Relaxed structures: Bi3SbTe6

One point defect at a time was put into a sheet of Bi3SbTe6: Te vacancy (site 1 of 6); Te vacancy (site 4 of 6); Te vacancy (site 5 of 6). The perfect cell has 20 atoms. Its lattice was held, and the atoms relaxed.

A neutral Te vacancy (site 1 of 6) in a sheet of Bi3SbTe6, 20-atom cell, relaxed in PBE (VASP):
19
Lattice="0 -8.7966 0 7.6256 4.3983 0 0 0 20.4913" pbc="T T F"
Te 1.331 -6.601 6.511
Te 5.07 -4.398 6.491
Te 1.331 -2.196 6.511
Te 5.046 0 6.455
Bi 6.369 -2.194 8.13
Bi 6.369 2.194 8.13
Bi 2.519 -4.398 8.294
Bi 2.562 0 8.322
Te 7.6 -4.398 10.258
Te 3.87 -2.19 10.306
Te 3.87 2.19 10.306
Te 7.618 0 10.406
Bi 1.309 -6.625 12.223
Bi 1.309 -2.171 12.223
Sb 5.081 -4.398 12.415
Sb 4.85 0 12.375
Te 2.586 -4.398 13.987
Te 6.289 -2.159 13.951
Te 6.289 2.159 13.951

A neutral Te vacancy (site 4 of 6) in a sheet of Bi3SbTe6, 20-atom cell, relaxed in PBE (VASP):
19
Lattice="0 -8.7966 0 7.6256 4.3983 0 0 0 20.4913" pbc="T T F"
Te 1.304 -6.568 6.537
Te 1.304 -2.229 6.537
Te 5.1 0 6.484
Te 5.023 -4.398 6.675
Bi 6.406 -2.184 8.203
Bi 6.406 2.184 8.203
Bi 2.559 0 8.265
Bi 2.354 -4.398 8.492
Te 3.846 -2.21 10.308
Te 0.005 0 10.275
Te 3.846 2.21 10.308
Bi 1.26 -6.449 12.15
Bi 1.26 -2.347 12.15
Sb 5.096 -4.398 12.302
Sb 5.078 0 12.357
Te 2.563 0 13.817
Te 2.625 -4.398 13.986
Te 6.311 -2.181 13.966
Te 6.311 2.181 13.966

A neutral Te vacancy (site 5 of 6) in a sheet of Bi3SbTe6, 20-atom cell, relaxed in PBE (VASP):
19
Lattice="0 -8.7966 0 7.6256 4.3983 0 0 0 20.4913" pbc="T T F"
Te 1.255 -6.613 6.539
Te 5.14 -4.398 6.521
Te 1.255 -2.184 6.539
Bi 2.591 -4.398 8.161
Bi 6.3 -1.995 8.167
Bi 6.3 1.995 8.167
Bi 2.463 0 8.402
Te 7.6 -4.398 10.173
Te 0.008 -4.398 10.279
Te 3.858 -2.216 10.319
Te 3.858 2.216 10.319
Sb 5.102 0 12.247
Bi 1.275 -6.638 12.293
Bi 1.275 -2.159 12.293
Sb 5.046 -4.398 12.406
Te 2.607 -4.398 14.004
Te 6.302 -2.162 13.987
Te 2.653 0 13.997
Te 6.302 2.162 13.987
